Cubic MgPtRhIn from first principles

MgPtRhIn was derived from MgPtCuIn (F-43m) by replacing Cu by Rh.

r2SCAN: meta-GGA DFT (our DFT code), gave the structure
HSE06: hybrid DFT (our DFT code), relaxed for itself

Computing times, on virtual CPUs of a shared Intel Xeon server
Method | k-points | One run
r2SCAN (our DFT code) | 10×10×10 | 53 s on 1 CPU
rSCAN (GPAW) | 10×10×10 | not given
HSE06 (our DFT code) | 8×8×8 | 58 s on 4 CPUs
One run is the wall time to compute the 4-atom cell from scratch, at fixed geometry with those k-points, plus any analysis of its bands, orbitals and charges, which differs between methods.

A machine-learned potential finds that this structure, once disturbed, distorts and gains at least 11 meV per atom. The plasma energy is the unscreened one, from the bands' slopes on the Fermi surface, which was sampled on a fine grid of its own, and not on the k-mesh. It is not the plasmon's energy, which is shifted by transitions between bands. Among metals that have been measured, Drude fits to optical data mostly come within 10% of such values for simple and noble metals. They are up to about 40% lower for transition metals and their compounds, and lower still for strongly correlated ones. Spin-orbit coupling can matter with Pt: in tests on metals with 5d elements, it lowered the plasma energy by 5% typically and 17% at most. The product ρλ of resistivity and mean free path follows from the Fermi surface alone, which was sampled on a fine grid of its own, and not on the k-mesh. It assumes one mean free path λ for all electrons, and gives neither ρ nor λ by itself. The smaller it is, the less resistivity a thin film's or wire's surfaces add. As a guide to real films it is rough: among metals that have been measured, fits to resistivity against thickness match it for some, and are larger for most, at times tenfold. Spin-orbit coupling can matter with Pt: in tests on W and Pt, it raised ρλ by 10 to 25%. HSE06 tends to make a metal's bands too wide and its moments too large, so a GGA is often nearer to measurement.

The crystal is cubic (F-43m). Its primitive cell in extended XYZ format, in Å:
4
Lattice="0 3.1775 3.1775 3.1775 0 3.1775 3.1775 3.1775 0" pbc="T T T"
Mg 0 0 0
Rh 1.589 1.589 1.589
In 3.178 3.178 3.178
Pt 4.766 4.766 4.766

Formation energy (eV/atom): r2SCAN gives −0.676, HSE06 gives −0.796
Volume per atom (Å³): r2SCAN gives 16.04, HSE06 gives 15.96
Drude plasma energy (mean over directions), in eV: r2SCAN gives 5.40
Resistivity times mean free path, ρλ (mean over directions), in 10⁻¹⁶ Ω m²: r2SCAN gives 11.21

It has no band gap in r2SCAN, and the states at the Fermi level are mainly Rh d and In p. It has none in HSE06 either.

At 0 K, r2SCAN finds no imaginary vibration at the zone centre, though the machine-learned potential PET-OMAD-S finds it unstable against strain.